Relaxed structures: ZnCdAl4O8

One point defect at a time was put into ZnCdAl4O8: O vacancy (next to 3 Al and 1 Cd); Al vacancy; H interstitial. The perfect cell has 28 atoms. Its lattice was held, and the atoms relaxed.

A neutral Al vacancy in ZnCdAl4O8 (F-43m), 28-atom cell, spin-polarized, relaxed in PBE (VASP):
27
Lattice="0 -4.1685 -4.1685 0 -4.1685 4.1685 -8.337 0 0" pbc="T T T"
Al -7.282 -3.169 -3.169
O -0.943 -3.194 -3.194
Al -1.06 -5.155 -3.077
O -7.495 -5.03 -3.023
O -5.306 -3.037 -3.037
O -2.992 -5.364 -2.928
Zn -2.051 -2.04 -2.04
O -5.267 -1.353 -1.353
O -7.027 -3.203 -1.322
O -2.992 -7.097 -1.195
O -1.248 -5.315 -1.146
Al -5.176 -3.187 -1.094
Al -1.06 -7.245 -0.987
Al -3.112 -5.191 -1.023
O -7.495 -7.191 -0.861
O -5.023 -5.116 -0.948
O -3.232 -3.239 -0.894
O -1.17 -0.8 -0.8
Cd -4.201 -0.109 -0.109
Cd -8.321 -4.088 0.08
O -3.232 -5.063 0.93
O -5.097 -3.266 0.902
O -7.027 -5.491 0.966
Al -5.176 -5.263 0.981
Al -3.134 -3.108 1.06
O -1.224 -2.915 1.254
Zn -6.251 -2.105 2.063

A neutral H interstitial in ZnCdAl4O8 (F-43m), 28-atom cell, spin-polarized, relaxed in PBE (VASP):
29
Lattice="0 -4.1685 -4.1685 0 -4.1685 4.1685 -8.337 0 0" pbc="T T T"
O -0.898 -3.308 -3.308
Al -1.028 -5.228 -3.067
Al -7.291 -3.125 -3.125
O -5.391 -2.972 -2.972
Zn -2.519 -2.493 -2.493
H -1.34 -1.485 -1.485
O -1.229 -5.367 -1.198
O -7.145 -2.953 -1.218
O -5.375 -1.236 -1.236
Al -1.028 -7.236 -1.06
Al -3.176 -5.233 -1.065
Al -5.26 -3.154 -1.049
Al -7.219 -1.039 -1.039
O -5.141 -5.106 -0.938
O -3.328 -3.306 -0.906
O -0.838 -0.875 -0.875
Cd -0.007 -4.161 0.008
Cd -4.191 -0.034 -0.034
O -3.328 -5.074 0.862
O -5.118 -3.259 0.909
O -7.416 -0.923 0.913
Al -5.26 -5.217 1.014
Al -3.146 -3.13 1.039
O -7.145 -5.386 1.215
O -1.219 -2.952 1.216
O -2.957 -1.215 1.203
Zn -6.267 -2.101 2.068
O -2.957 -2.966 2.953
O -7.416 -3.255 3.245
